Relaxed structures: GeSiCSn

Biaxial strain was applied to GeSiCSn in the (100) plane. Positive strain is tensile. Indices refer to the conventional cell of the ordered crystal (Cm). The atoms and the rest of the lattice relaxed, so that the only stress is the imposed one.

GeSiCSn (Cm), relaxed in PBE (VASP):
{"group": "Cm", "cell": {"a": 12.776, "b": 3.524, "c": 7.003, "beta": 101.01}, "sites": [["C", "2a", 0.2412, 0.5, 0.2939], ["C", "2a", 0.2645, 0, 0.6703], ["Ge", "2a", 0.0252, 0.5, 0.5571], ["Ge", "2a", 0.4816, 0.5, 0.9832], ["Si", "2a", 0.2168, 0.5, 0.5536], ["Si", "2a", 0.4081, 0, 0.7858], ["Sn", "2a", 0.1962, 0, 0.0938], ["Sn", "2a", 0.4162, 0.5, 0.3122]]}

GeSiCSn (Cm), -0.75% biaxial strain in the (100) plane, relaxed in PBE (VASP):
{"group": "Cm", "cell": {"a": 12.818, "b": 3.496, "c": 6.951, "beta": 100.85}, "sites": [["C", "2a", 0.2414, 0.5, 0.2934], ["C", "2a", 0.2641, 0, 0.6736], ["Ge", "2a", 0.0254, 0.5, 0.5571], ["Ge", "2a", 0.4826, 0.5, 0.9834], ["Si", "2a", 0.2165, 0.5, 0.5547], ["Si", "2a", 0.4079, 0, 0.7852], ["Sn", "2a", 0.1964, 0, 0.0906], ["Sn", "2a", 0.4157, 0.5, 0.312]]}

GeSiCSn (Cm), +0.75% biaxial strain in the (100) plane, relaxed in PBE (VASP):
{"group": "Cm", "cell": {"a": 12.74, "b": 3.549, "c": 7.056, "beta": 101.22}, "sites": [["C", "2a", 0.2409, 0.5, 0.2944], ["C", "2a", 0.265, 0, 0.6667], ["Ge", "2a", 0.0252, 0.5, 0.5574], ["Ge", "2a", 0.4806, 0.5, 0.9833], ["Si", "2a", 0.2172, 0.5, 0.5524], ["Si", "2a", 0.4084, 0, 0.7863], ["Sn", "2a", 0.196, 0, 0.0968], ["Sn", "2a", 0.4166, 0.5, 0.3126]]}

GeSiCSn (Cm), +1.5% biaxial strain in the (100) plane, relaxed in PBE (VASP):
{"group": "Cm", "cell": {"a": 12.701, "b": 3.575, "c": 7.109, "beta": 101.42}, "sites": [["C", "2a", 0.2407, 0.5, 0.2948], ["C", "2a", 0.2655, 0, 0.6633], ["Ge", "2a", 0.0251, 0.5, 0.5577], ["Ge", "2a", 0.4797, 0.5, 0.9833], ["Si", "2a", 0.2176, 0.5, 0.5512], ["Si", "2a", 0.4085, 0, 0.7868], ["Sn", "2a", 0.1958, 0, 0.1], ["Sn", "2a", 0.4171, 0.5, 0.3129]]}

GeSiCSn (Cm), +1.5% biaxial strain in the (100) plane, other dimensions held, relaxed in PBE (VASP):
{"group": "Cm", "cell": {"a": 12.785, "b": 3.575, "c": 7.109, "beta": 101.17}, "sites": [["C", "2a", 0.241, 0.5, 0.2956], ["C", "2a", 0.266, 0, 0.6646], ["Ge", "2a", 0.0251, 0.5, 0.5561], ["Ge", "2a", 0.4797, 0.5, 0.9824], ["Si", "2a", 0.2178, 0.5, 0.5524], ["Si", "2a", 0.4086, 0, 0.7858], ["Sn", "2a", 0.1953, 0, 0.1009], ["Sn", "2a", 0.4166, 0.5, 0.3122]]}
